Relaxed structures: VO2

In VO2, a fraction x of the V atoms was replaced by Nb. Every composition used one cell of 12 atoms with 4 of these sites, and the atoms and the lattice relaxed.

NbV3O8 (C2/m), spin-polarized, relaxed in r2SCAN (VASP):
{"group": "C2/m", "cell": {"a": 8.416, "b": 5.752, "c": 6.183, "beta": 90.73}, "sites": [["Nb", "2c", 0, 0, 0.5], ["O", "4i", 0.2319, 0, 0.0309], ["O", "4i", 0.2325, 0, 0.4641], ["O", "8j", 0.0236, 0.235, 0.7447], ["V", "2a", 0, 0, 0], ["V", "4i", 0.1434, 0.5, 0.7558]]}

NbV3O8 (C2/m), spin-polarized, relaxed in PBEsol (GPAW) (doubtful):
{"group": "C2/m", "cell": {"a": 8.47, "b": 5.755, "c": 5.935, "beta": 90.76}, "sites": [["Nb", "2c", 0, 0, 0.5], ["O", "4i", 0.2283, 0, 0.0316], ["O", "4i", 0.2319, 0, 0.4745], ["O", "8j", 0.0216, 0.2413, 0.7529], ["V", "2a", 0, 0, 0], ["V", "4i", 0.1444, 0.5, 0.7524]]}

NbVO4 (Cmcm), spin-polarized, relaxed in PBEsol (GPAW):
{"group": "Cmcm", "cell": {"a": 5.762, "b": 8.784, "c": 5.957}, "sites": [["Nb", "4c", 0, 0.3496, 0.25], ["O", "8f", 0, 0.2236, 0.0155], ["O", "8g", 0.2338, 0.019, 0.75], ["V", "4a", 0, 0, 0]]}

Nb3VO8 (C2/m), spin-polarized, relaxed in r2SCAN (VASP) (doubtful: two programs disagree under PBEsol):
{"group": "C2/m", "cell": {"a": 8.903, "b": 5.932, "c": 6.163, "beta": 90.91}, "sites": [["Nb", "2a", 0, 0, 0], ["Nb", "4i", 0.1477, 0.5, 0.253], ["O", "4i", 0.2213, 0, 0.98], ["O", "4i", 0.2302, 0, 0.516], ["O", "8j", 0.0204, 0.2417, 0.2513], ["V", "2c", 0, 0, 0.5]]}

Nb3VO8 (C2/m), spin-polarized, relaxed in PBEsol (GPAW) (doubtful: two programs disagree under PBEsol):
{"group": "C2/m", "cell": {"a": 8.959, "b": 5.926, "c": 5.832, "beta": 90.82}, "sites": [["Nb", "2a", 0, 0, 0], ["Nb", "4i", 0.15, 0.5, 0.2531], ["O", "4i", 0.2219, 0, 0.9889], ["O", "4i", 0.2235, 0, 0.511], ["O", "8j", 0.0184, 0.2456, 0.2531], ["V", "2c", 0, 0, 0.5]]}

NbO2 (Cmcm), unstable to distortion according to a learned potential, relaxed in r2SCAN (VASP) (doubtful: two programs disagree under PBEsol):
{"group": "Cmcm", "cell": {"a": 6.141, "b": 9.187, "c": 5.768}, "sites": [["Nb", "4a", 0, 0, 0], ["Nb", "4c", 0, 0.35, 0.25], ["O", "8f", 0, 0.2209, 0.0085], ["O", "8g", 0.2454, 0.48, 0.25]]}

NbO2 (Cmcm), unstable to distortion according to a learned potential, relaxed in PBEsol (GPAW) (doubtful: two programs disagree under PBEsol):
{"group": "Cmcm", "cell": {"a": 6.071, "b": 9.146, "c": 5.746}, "sites": [["Nb", "4a", 0, 0, 0], ["Nb", "4c", 0, 0.3493, 0.75], ["O", "8f", 0, 0.2211, 0.5097], ["O", "8g", 0.2473, 0.4801, 0.75]]}
